Relaxed structures: KAu4In6

The amount of Cd in KAu4In6 was varied, by putting it in place of one In atom (4-fold site) in cells of 22 and 11 atoms. In each cell the atoms and the lattice relaxed.

KAu4In6 (P-6m2), relaxed in r2SCAN (VASP):
{"group": "P-6m2", "cell": {"a": 8.213, "c": 4.392}, "sites": [["Au", "1c", "1/3", "2/3", 0], ["Au", "3k", 0.4045, 0.2022, 0.5], ["In", "3j", 0.5343, 0.0685, 0], ["In", "3k", 0.1966, 0.3933, 0.5], ["K", "1a", 0, 0, 0]]}

KAu4In6 (P-6m2), relaxed in PBEsol (GPAW):
{"group": "P-6m2", "cell": {"a": 8.116, "c": 4.372}, "sites": [["Au", "1c", "1/3", "2/3", 0], ["Au", "3k", 0.4088, 0.2044, 0.5], ["In", "3j", 0.534, 0.068, 0], ["In", "3k", 0.1961, 0.3922, 0.5], ["K", "1a", 0, 0, 0]]}

Cd substituting for In (4-fold site) in KAu4In6 (P-6m2), 8.33% Cd, relaxed in r2SCAN (VASP):
{"group": "Amm2", "cell": {"a": 8.839, "b": 8.106, "c": 14.275}, "sites": [["Au", "2a", 0, 0, 0.2056], ["Au", "2b", 0.5, 0, 0.2038], ["Au", "4c", 0.2465, 0, 0.6642], ["Au", "4d", 0, 0.1955, 0.3981], ["Au", "4e", 0.5, 0.1921, 0.3993], ["Cd", "2b", 0.5, 0, 0.8038], ["In", "2a", 0, 0, 0.8024], ["In", "4c", 0.2483, 0, 0.4661], ["In", "4d", 0, 0.21, 0.5965], ["In", "4e", 0.5, 0.203, 0.5986], ["In", "8f", 0.2521, 0.2019, 0.2688], ["K", "4c", 0.253, 0, 0.9986]]}

Cd substituting for In (4-fold site) in KAu4In6 (P-6m2), 8.33% Cd, relaxed in PBEsol (GPAW):
{"group": "Amm2", "cell": {"a": 8.803, "b": 8.009, "c": 14.099}, "sites": [["Au", "2a", 0, 0, 0.206], ["Au", "2b", 0.5, 0, 0.2076], ["Au", "4c", 0.2532, 0, 0.6641], ["Au", "4d", 0, 0.191, 0.3986], ["Au", "4e", 0.5, 0.1926, 0.3972], ["Cd", "2a", 0, 0, 0.8027], ["In", "2b", 0.5, 0, 0.803], ["In", "4c", 0.2512, 0, 0.4662], ["In", "4d", 0, 0.2043, 0.5985], ["In", "4e", 0.5, 0.2106, 0.5964], ["In", "8f", 0.2477, 0.2026, 0.2688], ["K", "4c", 0.2467, 0, 0.9984]]}

Cd substituting for In (4-fold site) in KAu4In6 (P-6m2), 16.7% Cd, relaxed in r2SCAN (VASP):
11
Lattice="0 0 4.4474 8.1595 -0.0235 0 4.0594 7.0311 0" pbc="T T T"
In 4.036 0.441 0
In 2.474 3.259 0
In 5.695 3.316 0
Au 8.196 4.643 0
K 4.08 7.019 0
Au 2.488 1.435 2.224
Au 5.641 1.431 2.224
In 8.14 2.745 2.224
Au 4.06 4.159 2.224
Cd 6.46 5.645 2.224
In 9.811 5.64 2.224

Cd substituting for In (4-fold site) in KAu4In6 (P-6m2), 16.7% Cd, relaxed in PBEsol (GPAW):
11
Lattice="0 0 4.4229 8.0699 -0.0364 0 4.0034 6.9341 0" pbc="T T T"
In 3.986 0.431 0
In 2.434 3.217 0
In 5.623 3.267 0
Au 8.093 4.573 0
K 4.032 6.918 0
Au 2.474 1.419 2.211
Au 5.554 1.416 2.211
In 8.046 2.693 2.211
Au 4.011 4.082 2.211
Cd 6.395 5.553 2.211
In 9.697 5.554 2.211
